Relaxed structures: ZrV3C4

One point defect at a time was put into ZrV3C4: C vacancy (next to 3 V and 3 Zr); V vacancy (site 1 of 2). The perfect cell has 32 atoms. Its lattice was held, and the atoms relaxed.

ZrV3C4 (R-3m), relaxed in r2SCAN+SOC:
{"group": "R-3m", "cell": {"a": 3.041, "c": 29.599}, "sites": [["C", "6c", 0, 0, 0.1273], ["C", "6c", 0, 0, 0.3822], ["V", "3b", 0, 0, 0.5], ["V", "6c", 0, 0, 0.2453], ["Zr", "3a", 0, 0, 0]]}

A neutral C vacancy (next to 3 V and 3 Zr) in ZrV3C4 (R-3m), 32-atom cell, relaxed in r2SCAN:
{"group": "R3m", "cell": {"a": 6.08, "c": 29.607}, "sites": [["C", "3a", 0, 0, 0.1279], ["C", "3a", 0, 0, 0.381], ["C", "3a", 0, 0, 0.8729], ["C", "9b", 0.0004, 0.5002, 0.1273], ["C", "9b", 0.1672, 0.3344, 0.9513], ["C", "9b", 0.1676, 0.3352, 0.7158], ["C", "9b", 0.1687, 0.3374, 0.2071], ["V", "3a", 0, 0, 0.2468], ["V", "3a", 0, 0, 0.5015], ["V", "3a", 0, 0, 0.7552], ["V", "9b", 0.0011, 0.5005, 0.7538], ["V", "9b", 0.1682, 0.3364, 0.8333], ["V", "9b", 0.1774, 0.3547, 0.5765], ["Zr", "3a", 0, 0, 0.9988], ["Zr", "9b", 0.0014, 0.5007, 0.0009]]}

A neutral C vacancy (next to 3 V and 3 Zr) in ZrV3C4 (R-3m), 32-atom cell, relaxed in PBEsol:
{"group": "R3m", "cell": {"a": 6.037, "c": 29.389}, "sites": [["C", "3a", 0, 0, 0.1278], ["C", "3a", 0, 0, 0.381], ["C", "3a", 0, 0, 0.8727], ["C", "9b", 0.0009, 0.5005, 0.1274], ["C", "9b", 0.1671, 0.3342, 0.9511], ["C", "9b", 0.1674, 0.3347, 0.7159], ["C", "9b", 0.1684, 0.3368, 0.2071], ["V", "3a", 0, 0, 0.2466], ["V", "3a", 0, 0, 0.5014], ["V", "3a", 0, 0, 0.755], ["V", "9b", 0.0005, 0.5003, 0.7539], ["V", "9b", 0.168, 0.336, 0.8334], ["V", "9b", 0.177, 0.354, 0.5767], ["Zr", "3a", 0, 0, 0.999], ["Zr", "9b", 0.0014, 0.5007, 0.0009]]}

A neutral C vacancy (next to 3 V and 3 Zr) in ZrV3C4 (R-3m), 32-atom cell, relaxed in r2SCAN+SOC:
{"group": "R3m", "cell": {"a": 6.082, "c": 29.599}, "sites": [["C", "3a", 0, 0, 0.1279], ["C", "3a", 0, 0, 0.381], ["C", "3a", 0, 0, 0.8729], ["C", "9b", 0.0004, 0.5002, 0.1273], ["C", "9b", 0.1672, 0.3344, 0.9513], ["C", "9b", 0.1676, 0.3352, 0.7158], ["C", "9b", 0.1687, 0.3374, 0.2071], ["V", "3a", 0, 0, 0.2468], ["V", "3a", 0, 0, 0.5015], ["V", "3a", 0, 0, 0.7552], ["V", "9b", 0.0012, 0.5006, 0.7538], ["V", "9b", 0.1683, 0.3366, 0.8333], ["V", "9b", 0.1773, 0.3547, 0.5765], ["Zr", "3a", 0, 0, 0.9988], ["Zr", "9b", 0.0014, 0.5007, 0.0009]]}

A neutral V vacancy (site 1 of 2) in ZrV3C4 (R-3m), 32-atom cell, relaxed in r2SCAN:
{"group": "R3m", "cell": {"a": 6.08, "c": 29.607}, "sites": [["C", "3a", 0, 0, 0.1184], ["C", "3a", 0, 0, 0.372], ["C", "3a", 0, 0, 0.627], ["C", "3a", 0, 0, 0.8827], ["C", "9b", 0.0062, 0.5031, 0.6281], ["C", "9b", 0.1668, 0.3336, 0.7061], ["C", "9b", 0.168, 0.336, 0.4512], ["C", "9b", 0.1738, 0.3476, 0.2153], ["V", "3a", 0, 0, 0.002], ["V", "3a", 0, 0, 0.7446], ["V", "9b", 0.0011, 0.5005, 0.7453], ["V", "9b", 0.0068, 0.5034, 0.2539], ["V", "9b", 0.0097, 0.5048, 0.9983], ["Zr", "3a", 0, 0, 0.4974], ["Zr", "9b", 0.1676, 0.3351, 0.8356]]}

A neutral V vacancy (site 1 of 2) in ZrV3C4 (R-3m), 32-atom cell, relaxed in PBEsol:
{"group": "R3m", "cell": {"a": 6.037, "c": 29.389}, "sites": [["C", "3a", 0, 0, 0.1181], ["C", "3a", 0, 0, 0.3721], ["C", "3a", 0, 0, 0.6273], ["C", "3a", 0, 0, 0.8829], ["C", "9b", 0.0041, 0.5021, 0.6276], ["C", "9b", 0.1669, 0.3337, 0.7059], ["C", "9b", 0.1678, 0.3355, 0.4511], ["C", "9b", 0.1727, 0.3455, 0.2158], ["V", "3a", 0, 0, 0.0018], ["V", "3a", 0, 0, 0.7444], ["V", "9b", 0.0006, 0.5003, 0.7453], ["V", "9b", 0.0052, 0.5026, 0.2541], ["V", "9b", 0.0085, 0.5042, 0.9985], ["Zr", "3a", 0, 0, 0.4978], ["Zr", "9b", 0.1674, 0.3348, 0.8354]]}

A neutral V vacancy (site 1 of 2) in ZrV3C4 (R-3m), 32-atom cell, relaxed in r2SCAN+SOC:
{"group": "R3m", "cell": {"a": 6.082, "c": 29.599}, "sites": [["C", "3a", 0, 0, 0.1184], ["C", "3a", 0, 0, 0.372], ["C", "3a", 0, 0, 0.627], ["C", "3a", 0, 0, 0.8827], ["C", "9b", 0.0061, 0.5031, 0.6281], ["C", "9b", 0.1668, 0.3337, 0.7061], ["C", "9b", 0.168, 0.3361, 0.4512], ["C", "9b", 0.1738, 0.3476, 0.2153], ["V", "3a", 0, 0, 0.002], ["V", "3a", 0, 0, 0.7446], ["V", "9b", 0.0011, 0.5006, 0.7453], ["V", "9b", 0.0069, 0.5035, 0.2538], ["V", "9b", 0.01, 0.505, 0.9982], ["Zr", "3a", 0, 0, 0.4974], ["Zr", "9b", 0.1675, 0.3351, 0.8356]]}
